Relaxed structures: RuCo3Si8

Biaxial strain was applied to RuCo3Si8 in the (0001) plane. Positive strain is tensile. Indices refer to the conventional cell of the ordered crystal (R-3m). On the cubic axes of the simpler crystal in which Co and Ru aren't told apart, (0001) is of the type {111}. The atoms and the rest of the lattice relaxed, so that the only stress is the imposed one.

RuCo3Si8 (R-3m), unstable to distortion according to a learned potential, relaxed in r2SCAN (VASP):
{"group": "R-3m", "cell": {"a": 3.755, "c": 38.529}, "sites": [["Co", "3a", 0, 0, 0], ["Co", "6c", 0, 0, 0.2535], ["Ru", "3b", 0, 0, 0.5], ["Si", "6c", 0, 0, 0.0595], ["Si", "6c", 0, 0, 0.1955], ["Si", "6c", 0, 0, 0.3133], ["Si", "6c", 0, 0, 0.4342]]}

RuCo3Si8 (R-3m), unstable to distortion according to a learned potential, relaxed in PBEsol (VASP):
{"group": "R-3m", "cell": {"a": 3.757, "c": 38.428}, "sites": [["Co", "3a", 0, 0, 0], ["Co", "6c", 0, 0, 0.2535], ["Ru", "3b", 0, 0, 0.5], ["Si", "6c", 0, 0, 0.0597], ["Si", "6c", 0, 0, 0.1951], ["Si", "6c", 0, 0, 0.3134], ["Si", "6c", 0, 0, 0.4342]]}

RuCo3Si8 (R-3m), -1.2% biaxial strain in the (0001) plane, relaxed in r2SCAN (VASP):
{"group": "R-3m", "cell": {"a": 3.71, "c": 38.904}, "sites": [["Co", "3a", 0, 0, 0], ["Co", "6c", 0, 0, 0.2535], ["Ru", "3b", 0, 0, 0.5], ["Si", "6c", 0, 0, 0.0589], ["Si", "6c", 0, 0, 0.196], ["Si", "6c", 0, 0, 0.3128], ["Si", "6c", 0, 0, 0.4344]]}

RuCo3Si8 (R-3m), -1.2% biaxial strain in the (0001) plane, relaxed in PBEsol (VASP):
{"group": "R-3m", "cell": {"a": 3.712, "c": 38.809}, "sites": [["Co", "3a", 0, 0, 0], ["Co", "6c", 0, 0, 0.2534], ["Ru", "3b", 0, 0, 0.5], ["Si", "6c", 0, 0, 0.0591], ["Si", "6c", 0, 0, 0.1956], ["Si", "6c", 0, 0, 0.3129], ["Si", "6c", 0, 0, 0.4344]]}

RuCo3Si8 (R-3m), +1.2% biaxial strain in the (0001) plane, relaxed in r2SCAN (VASP):
{"group": "R-3m", "cell": {"a": 3.8, "c": 38.143}, "sites": [["Co", "3a", 0, 0, 0], ["Co", "6c", 0, 0, 0.2535], ["Ru", "3b", 0, 0, 0.5], ["Si", "6c", 0, 0, 0.0601], ["Si", "6c", 0, 0, 0.1949], ["Si", "6c", 0, 0, 0.3138], ["Si", "6c", 0, 0, 0.4339]]}

RuCo3Si8 (R-3m), +1.2% biaxial strain in the (0001) plane, relaxed in PBEsol (VASP):
{"group": "R-3m", "cell": {"a": 3.802, "c": 38.017}, "sites": [["Co", "3a", 0, 0, 0], ["Co", "6c", 0, 0, 0.2534], ["Ru", "3b", 0, 0, 0.5], ["Si", "6c", 0, 0, 0.0603], ["Si", "6c", 0, 0, 0.1944], ["Si", "6c", 0, 0, 0.3138], ["Si", "6c", 0, 0, 0.4339]]}

RuCo3Si8 (R-3m), +2.4% biaxial strain in the (0001) plane, relaxed in r2SCAN (VASP):
{"group": "R-3m", "cell": {"a": 3.845, "c": 37.605}, "sites": [["Co", "3a", 0, 0, 0], ["Co", "6c", 0, 0, 0.2532], ["Ru", "3b", 0, 0, 0.5], ["Si", "6c", 0, 0, 0.0611], ["Si", "6c", 0, 0, 0.1935], ["Si", "6c", 0, 0, 0.3142], ["Si", "6c", 0, 0, 0.4336]]}

RuCo3Si8 (R-3m), +2.4% biaxial strain in the (0001) plane, relaxed in PBEsol (VASP):
{"group": "R-3m", "cell": {"a": 3.847, "c": 37.509}, "sites": [["Co", "3a", 0, 0, 0], ["Co", "6c", 0, 0, 0.2532], ["Ru", "3b", 0, 0, 0.5], ["Si", "6c", 0, 0, 0.0612], ["Si", "6c", 0, 0, 0.1931], ["Si", "6c", 0, 0, 0.3143], ["Si", "6c", 0, 0, 0.4336]]}

RuCo3Si8 (R-3m), +2.4% biaxial strain in the (0001) plane, other dimensions held, relaxed in r2SCAN (VASP):
{"group": "R-3m", "cell": {"a": 3.845, "c": 38.53}, "sites": [["Co", "3a", 0, 0, 0], ["Co", "6c", 0, 0, 0.2535], ["Ru", "3b", 0, 0, 0.5], ["Si", "6c", 0, 0, 0.0602], ["Si", "6c", 0, 0, 0.1949], ["Si", "6c", 0, 0, 0.3138], ["Si", "6c", 0, 0, 0.434]]}

RuCo3Si8 (R-3m), +2.4% biaxial strain in the (0001) plane, other dimensions held, relaxed in PBEsol (VASP):
{"group": "R-3m", "cell": {"a": 3.847, "c": 38.428}, "sites": [["Co", "3a", 0, 0, 0], ["Co", "6c", 0, 0, 0.2534], ["Ru", "3b", 0, 0, 0.5], ["Si", "6c", 0, 0, 0.0604], ["Si", "6c", 0, 0, 0.1943], ["Si", "6c", 0, 0, 0.3138], ["Si", "6c", 0, 0, 0.434]]}
